Computed properties of EuZrC4 (C2/m)

EuZrC4 was derived from CaZrC4 (C2/m; itself made from GdC2 by substitution) by rearranging the Ca and Zr atoms into a pattern of space group P-1, then replacing Ca by Eu.

Method
PBEsol: plane-wave DFT (our DFT code), gave the structure
PBE+U: plane-wave DFT (VASP; U = 6 eV on Eu f), at the PBEsol geometry
SevenNet-0: machine-learned potential, relaxed for itself

Computing times, on virtual CPUs of a shared Intel Xeon (Granite Rapids) server
Method | k-points | One run
PBEsol (our DFT code) | 11×10×6 | 2.9 min on 2 CPUs
PBE+U (VASP) | 11×10×6 | not given
r2SCAN (our DFT code) | 11×10×6 | 82 s on 6 CPUs
SevenNet-0 | n/a | under 1 s on 1 CPU
One run is the wall time to compute the 6-atom cell from scratch, at fixed geometry with those k-points, plus any analysis of its bands, orbitals and charges, which differs between methods.

The density of states is a broadened average over interpolated bands, and can be 20% or more from the value at the Fermi level itself. The formation energy's elemental references include diamond-cubic C. PBEsol: Without U the 4f levels lie too near the Fermi level. PBE+U: An open 4f shell can settle in one of several states. Bulk EuZrC4 was computed with parallel spins. At its relaxed geometry under PBEsol, the lower of two antiparallel starts ends within 15 meV per magnetic atom, so the true order is left open.

Structure
Monoclinic, C2/m (No. 12), with a = 7.347 Å, b = 3.514 Å, c = 6.790 Å, β = 119.0°
C 4i (0.183, 0, 0.768), 4i (0.297, 0, 0.668)
Eu 2a (0, 0, 0)
Zr 2d (0, 1/2, 1/2)

Properties
Property | PBEsol | PBE+U | SevenNet-0
Formation energy (eV/atom) | −0.102 | n/a | −0.139
Spin moment per atom (μB) | 1.09 | 1.13 | n/a
Volume per atom (Å³) | 12.77 | n/a | 13.72
Bulk modulus (GPa) | n/a | n/a | 104
Density of states at E_F (states/eV per atom) | 0.37 | 0.26 | n/a

It has no band gap in PBEsol, and the states at the Fermi level are mainly Eu f.

Stability
At 0 K, SevenNet-0 finds no imaginary vibration in a supercell of 48 atoms.